Relaxed structures: RbO3I

The amount of Ba in RbO3I was varied, by putting it in place of one Rb atom in cells of 35 and 20 atoms. In each cell the atoms and the lattice relaxed.

RbO3I (R3m), relaxed in r2SCAN (VASP):
{"group": "R3m", "cell": {"a": 6.389, "c": 7.874}, "sites": [["I", "3a", 0, 0, 0.4798], ["O", "9b", 0.1888, 0.3777, 0.2559], ["Rb", "3a", 0, 0, 0.9676]]}

Ba substituting for Rb in RbO3I (R3m), 14.3% Ba, spin-polarized, relaxed in r2SCAN (VASP):
{"group": "R3", "cell": {"a": 16.737, "c": 7.879}, "sites": [["Ba", "3a", 0, 0, 0.959], ["I", "3a", 0, 0, 0.4755], ["I", "9b", 0.0477, 0.8125, 0.1434], ["I", "9b", 0.1454, 0.4315, 0.4773], ["O", "9b", 0.0223, 0.5157, 0.9336], ["O", "9b", 0.0235, 0.8996, 0.2337], ["O", "9b", 0.055, 0.1984, 0.9181], ["O", "9b", 0.0667, 0.3341, 0.6104], ["O", "9b", 0.0817, 0.7022, 0.9335], ["O", "9b", 0.1035, 0.0213, 0.5933], ["O", "9b", 0.2032, 0.7455, 0.5794], ["Rb", "9b", 0.0487, 0.8067, 0.6296], ["Rb", "9b", 0.1411, 0.4258, 0.9714]]}

Ba substituting for Rb in RbO3I (R3m), 14.3% Ba, spin-polarized, relaxed in PBEsol (Quantum ESPRESSO):
{"group": "R3", "cell": {"a": 16.514, "c": 7.784}, "sites": [["Ba", "3a", 0, 0, 0.0421], ["I", "3a", 0, 0, 0.5271], ["I", "9b", 0.0473, 0.2358, 0.1919], ["I", "9b", 0.1451, 0.7145, 0.5258], ["O", "9b", 0.0214, 0.1058, 0.4049], ["O", "9b", 0.0377, 0.7465, 0.7337], ["O", "9b", 0.0671, 0.3367, 0.0579], ["O", "9b", 0.0772, 0.8685, 0.0835], ["O", "9b", 0.123, 0.0992, 0.761], ["O", "9b", 0.1717, 0.8203, 0.3999], ["O", "9b", 0.1904, 0.4661, 0.7456], ["Rb", "9b", 0.0483, 0.2403, 0.6988], ["Rb", "9b", 0.1403, 0.715, 0.039]]}

Ba substituting for Rb in RbO3I (R3m), 25% Ba, relaxed in r2SCAN (VASP):
{"group": "R3m", "cell": {"a": 12.539, "c": 7.856}, "sites": [["Ba", "3a", 0, 0, 0.0327], ["I", "3a", 0, 0, 0.52], ["I", "9b", 0.168, 0.3359, 0.8617], ["O", "9b", 0.0922, 0.1843, 0.7521], ["O", "9b", 0.1453, 0.0726, 0.3969], ["O", "18c", 0.0982, 0.412, 0.7402], ["Rb", "9b", 0.1673, 0.3345, 0.3714]]}

Ba substituting for Rb in RbO3I (R3m), 25% Ba, relaxed in PBEsol (Quantum ESPRESSO):
{"group": "R3m", "cell": {"a": 12.376, "c": 7.75}, "sites": [["Ba", "3a", 0, 0, 0.0363], ["I", "3a", 0, 0, 0.5247], ["I", "9b", 0.1677, 0.3355, 0.8639], ["O", "9b", 0.0902, 0.1804, 0.7487], ["O", "9b", 0.1488, 0.0744, 0.397], ["O", "18c", 0.0967, 0.4143, 0.7382], ["Rb", "9b", 0.1671, 0.3342, 0.3735]]}
